Relaxed structures: Sn3SiO8

In Sn3SiO8, every Sn atom was replaced by Ti, Ge, Hf or Pb. Each began in the structure of Sn3SiO8, and the atoms and the lattice relaxed within its symmetry.

Hf3SiO8 (C2/m), relaxed in PBEsol (GPAW):
{"group": "C2/m", "cell": {"a": 9.224, "b": 6.212, "c": 4.728, "beta": 90.31}, "sites": [["Hf", "2a", 0, 0, 0], ["Hf", "4f", 0.25, 0.25, 0.5], ["O", "4i", 0.1385, 0, 0.6681], ["O", "4i", 0.1472, 0.5, 0.7239], ["O", "8j", 0.0942, 0.2815, 0.1796], ["Si", "2b", 0, 0.5, 0]]}

Pb3SiO8 (C2/m), relaxed in PBEsol (GPAW):
{"group": "C2/m", "cell": {"a": 9.334, "b": 6.448, "c": 4.884, "beta": 90.1}, "sites": [["O", "4i", 0.1283, 0, 0.3507], ["O", "4i", 0.1518, 0.5, 0.2612], ["O", "8j", 0.0906, 0.2903, 0.8248], ["Pb", "2a", 0, 0, 0], ["Pb", "4f", 0.25, 0.25, 0.5], ["Si", "2b", 0, 0.5, 0]]}
